Relaxed structures: GeGa2Te4

One point defect at a time was put into a sheet of GeGa2Te4: Te vacancy (next to 6 Ga); Ga vacancy (site 1 of 2). The perfect cell has 28 atoms. Its lattice was held, and the atoms relaxed.

A sheet of GeGa2Te4, relaxed in PBEsol (GPAW):
28
Lattice="7.995 0 0 -3.9975 6.9238 0 0 0 23.2449" pbc="T T F"
Te 0 0 6.571
Te 3.997 0 6.571
Te -1.999 3.462 6.571
Te 1.999 3.462 6.571
Ga 1.999 1.154 7.946
Ga 5.996 1.154 7.946
Ga 0 4.616 7.946
Ga 3.997 4.616 7.946
Te 0 2.308 9.894
Te 3.997 2.308 9.894
Te -1.999 5.77 9.894
Te 1.999 5.77 9.894
Ga 0 0 11.574
Ga 3.997 0 11.574
Ga -1.999 3.462 11.574
Ga 1.999 3.462 11.574
Te 1.999 1.154 13.123
Te 5.996 1.154 13.123
Te 0 4.616 13.123
Te 3.997 4.616 13.123
Ge 0 2.308 15.138
Ge 3.997 2.308 15.138
Ge -1.999 5.77 15.138
Ge 1.999 5.77 15.138
Te 0 0 16.644
Te 3.997 0 16.644
Te -1.999 3.462 16.644
Te 1.999 3.462 16.644

A neutral Te vacancy (next to 6 Ga) in a sheet of GeGa2Te4, 28-atom cell, relaxed in PBEsol (GPAW):
27
Lattice="7.995 0 0 -3.9975 6.9238 0 0 0 23.2449" pbc="T T F"
Te 3.997 0 6.283
Te 0 0.023 6.646
Te -1.979 3.45 6.646
Te 1.979 3.45 6.646
Ga 2.143 1.071 7.866
Ga 5.852 1.071 7.866
Ga 0 4.783 7.866
Ga 3.997 4.616 8.019
Te 3.997 2.261 9.834
Te -1.958 5.794 9.834
Te 1.958 5.794 9.834
Ga 3.997 0 11.574
Ga 2.104 3.523 11.623
Ga 5.891 3.523 11.623
Ga 3.997 6.802 11.623
Te 1.975 1.168 13.055
Te 6.02 1.168 13.055
Te 0 4.588 13.055
Te 3.997 4.616 13.2
Ge 0 2.308 15.164
Ge 3.997 2.284 15.208
Ge -1.978 5.782 15.208
Ge 1.978 5.782 15.208
Te 0 0.004 16.679
Te 3.997 0 16.728
Te -1.996 3.46 16.679
Te 1.996 3.46 16.679

A neutral Ga vacancy (site 1 of 2) in a sheet of GeGa2Te4, 28-atom cell, relaxed in PBEsol (GPAW):
27
Lattice="7.995 0 0 -3.9975 6.9238 0 0 0 23.2449" pbc="T T F"
Te 0 0 6.541
Te -1.943 3.494 6.61
Te 1.943 3.494 6.61
Te 0 6.86 6.61
Ga 1.996 1.152 7.924
Ga 5.999 1.152 7.924
Ga 3.997 4.619 7.924
Ga 0 4.616 8.251
Te 0 2.295 9.919
Te 3.997 2.308 9.901
Te -2.01 5.777 9.919
Te 2.01 5.777 9.919
Ga 3.997 0.007 11.571
Ga 2.004 3.459 11.571
Ga 5.991 3.459 11.571
Te 1.966 1.135 13.133
Te 6.029 1.135 13.133
Te 0 4.616 13.135
Te 3.997 4.654 13.133
Ge 3.997 2.308 14.799
Ge 0 2.314 15.16
Ge -1.994 5.767 15.16
Ge 1.994 5.767 15.16
Te 3.997 0.073 16.588
Te 2.062 3.425 16.588
Te 5.933 3.425 16.588
Te 0 0 16.655
